Relaxed structures: CdIn2GeO6

In CdIn2GeO6, every Ge atom was replaced by Si or Sn. Each began in the structure of CdIn2GeO6, and the atoms and the lattice relaxed within its symmetry.

CdIn2GeO6 (P-6m2), unstable to distortion according to a learned potential, relaxed in PBE (VASP):
{"group": "P-6m2", "cell": {"a": 3.527, "c": 12.738}, "sites": [["Cd", "1c", "1/3", "2/3", 0], ["Ge", "1f", "2/3", "1/3", 0.5], ["In", "2g", 0, 0, 0.2586], ["O", "1a", 0, 0, 0], ["O", "1b", 0, 0, 0.5], ["O", "2h", "1/3", "2/3", 0.2017], ["O", "2i", "2/3", "1/3", 0.3585]]}

CdIn2SiO6 (P-6m2), unstable to distortion according to a learned potential, relaxed in PBE (VASP):
{"group": "P-6m2", "cell": {"a": 3.494, "c": 12.613}, "sites": [["Cd", "1c", "1/3", "2/3", 0], ["In", "2g", 0, 0, 0.2654], ["O", "1a", 0, 0, 0], ["O", "1b", 0, 0, 0.5], ["O", "2h", "1/3", "2/3", 0.2081], ["O", "2i", "2/3", "1/3", 0.3688], ["Si", "1f", "2/3", "1/3", 0.5]]}

CdIn2SnO6 (P-6m2), held on the lattice of CdIn2GeO6, relaxed in PBE (VASP):
{"group": "P-6m2", "cell": {"a": 3.527, "c": 12.738}, "sites": [["Cd", "1c", "1/3", "2/3", 0], ["In", "2g", 0, 0, 0.2453], ["O", "1a", 0, 0, 0], ["O", "1b", 0, 0, 0.5], ["O", "2h", "1/3", "2/3", 0.1899], ["O", "2i", "2/3", "1/3", 0.3428], ["Sn", "1f", "2/3", "1/3", 0.5]]}
